Relaxed structures: InSe

Biaxial strain was applied to a sheet of InSe in its plane. Positive strain is tensile. Only the atoms relaxed in the strained cells.

A sheet of InSe, +1.2% biaxial strain in its plane, relaxed in PBE (GPAW):
4
Lattice="4.1176 0 0 -2.0588 3.566 0 0 0 18.3622" pbc="T T F"
Se 2.059 1.189 6.519
In 0 0 7.772
In 0 0 10.591
Se 2.059 1.189 11.844

A sheet of InSe, +2.4% biaxial strain in its plane, relaxed in PBE (GPAW):
4
Lattice="4.1665 0 0 -2.0832 3.6083 0 0 0 18.3622" pbc="T T F"
Se 2.083 1.203 6.544
In 0 0 7.77
In 0 0 10.593
Se 2.083 1.203 11.819

A sheet of InSe, +4.8% biaxial strain in its plane, relaxed in PBE (GPAW):
4
Lattice="4.2641 0 0 -2.1321 3.6928 0 0 0 18.3622" pbc="T T F"
Se 2.132 1.231 6.595
In 0 0 7.767
In 0 0 10.597
Se 2.132 1.231 11.768
